Relaxed structures: Hf4NiSi

In Hf4NiSi, one Ni atom in 4 was replaced by Mn, Pt or Au. All runs used one cell of 24 atoms, in which the atoms and the lattice relaxed.

Hf4NiSi (I422), relaxed in r2SCAN+rVV10:
{"group": "I422", "cell": {"a": 6.404, "c": 5.285}, "sites": [["Hf", "8j", 0.1608, 0.3392, 0.75], ["Ni", "2a", 0, 0, 0], ["Si", "2b", 0, 0, 0.5]]}

Mn substituting for Ni in Hf4NiSi (I422), 1 in 4, relaxed in r2SCAN:
{"group": "I422", "cell": {"a": 9.079, "c": 10.642}, "sites": [["Hf", "16k", 0.0875, 0.2499, 0.6258], ["Hf", "16k", 0.0885, 0.248, 0.1246], ["Mn", "2a", 0, 0, 0], ["Ni", "2b", 0, 0, 0.5], ["Ni", "4d", 0, 0.5, 0.25], ["Si", "4c", 0, 0.5, 0], ["Si", "4e", 0, 0, 0.2463]]}

Mn substituting for Ni in Hf4NiSi (I422), 1 in 4, relaxed in PBEsol:
{"group": "I422", "cell": {"a": 9.027, "c": 10.51}, "sites": [["Hf", "16k", 0.0883, 0.2499, 0.6258], ["Hf", "16k", 0.0889, 0.2482, 0.1246], ["Mn", "2a", 0, 0, 0], ["Ni", "2b", 0, 0, 0.5], ["Ni", "4d", 0, 0.5, 0.25], ["Si", "4c", 0, 0.5, 0], ["Si", "4e", 0, 0, 0.2465]]}

Mn substituting for Ni in Hf4NiSi (I422), 1 in 4, relaxed in r2SCAN+rVV10:
{"group": "I422", "cell": {"a": 9.055, "c": 10.59}, "sites": [["Hf", "16k", 0.0879, 0.2499, 0.6258], ["Hf", "16k", 0.0886, 0.248, 0.1247], ["Mn", "2a", 0, 0, 0], ["Ni", "2b", 0, 0, 0.5], ["Ni", "4d", 0, 0.5, 0.25], ["Si", "4c", 0, 0.5, 0], ["Si", "4e", 0, 0, 0.2467]]}

Pt substituting for Ni in Hf4NiSi (I422), 1 in 4, relaxed in r2SCAN:
{"group": "I422", "cell": {"a": 9.118, "c": 10.666}, "sites": [["Hf", "16k", 0.0891, 0.2539, 0.1286], ["Hf", "16k", 0.0896, 0.2499, 0.625], ["Ni", "2b", 0, 0, 0.5], ["Ni", "4d", 0, 0.5, 0.25], ["Pt", "2a", 0, 0, 0], ["Si", "4c", 0, 0.5, 0], ["Si", "4e", 0, 0, 0.254]]}

Pt substituting for Ni in Hf4NiSi (I422), 1 in 4, relaxed in PBEsol:
{"group": "I422", "cell": {"a": 9.072, "c": 10.529}, "sites": [["Hf", "16k", 0.09, 0.2537, 0.1286], ["Hf", "16k", 0.0901, 0.2502, 0.6249], ["Ni", "2b", 0, 0, 0.5], ["Ni", "4d", 0, 0.5, 0.25], ["Pt", "2a", 0, 0, 0], ["Si", "4c", 0, 0.5, 0], ["Si", "4e", 0, 0, 0.2542]]}

Pt substituting for Ni in Hf4NiSi (I422), 1 in 4, relaxed in r2SCAN+rVV10:
{"group": "I422", "cell": {"a": 9.104, "c": 10.595}, "sites": [["Hf", "16k", 0.0895, 0.2538, 0.1285], ["Hf", "16k", 0.0901, 0.25, 0.6249], ["Ni", "2b", 0, 0, 0.5], ["Ni", "4d", 0, 0.5, 0.25], ["Pt", "2a", 0, 0, 0], ["Si", "4c", 0, 0.5, 0], ["Si", "4e", 0, 0, 0.2543]]}

Au substituting for Ni in Hf4NiSi (I422), 1 in 4, relaxed in r2SCAN:
{"group": "I422", "cell": {"a": 9.144, "c": 10.68}, "sites": [["Au", "2a", 0, 0, 0], ["Hf", "16k", 0.0887, 0.2562, 0.1302], ["Hf", "16k", 0.0912, 0.2503, 0.624], ["Ni", "2b", 0, 0, 0.5], ["Ni", "4d", 0, 0.5, 0.25], ["Si", "4c", 0, 0.5, 0], ["Si", "4e", 0, 0, 0.2585]]}

Au substituting for Ni in Hf4NiSi (I422), 1 in 4, relaxed in PBEsol:
{"group": "I422", "cell": {"a": 9.086, "c": 10.566}, "sites": [["Au", "2a", 0, 0, 0], ["Hf", "16k", 0.0895, 0.2559, 0.1303], ["Hf", "16k", 0.0914, 0.2504, 0.6238], ["Ni", "2b", 0, 0, 0.5], ["Ni", "4d", 0, 0.5, 0.25], ["Si", "4c", 0, 0.5, 0], ["Si", "4e", 0, 0, 0.2584]]}

Au substituting for Ni in Hf4NiSi (I422), 1 in 4, relaxed in r2SCAN+rVV10:
{"group": "I422", "cell": {"a": 9.122, "c": 10.624}, "sites": [["Au", "2a", 0, 0, 0], ["Hf", "16k", 0.0891, 0.256, 0.1302], ["Hf", "16k", 0.0913, 0.2504, 0.6239], ["Ni", "2b", 0, 0, 0.5], ["Ni", "4d", 0, 0.5, 0.25], ["Si", "4c", 0, 0.5, 0], ["Si", "4e", 0, 0, 0.2587]]}
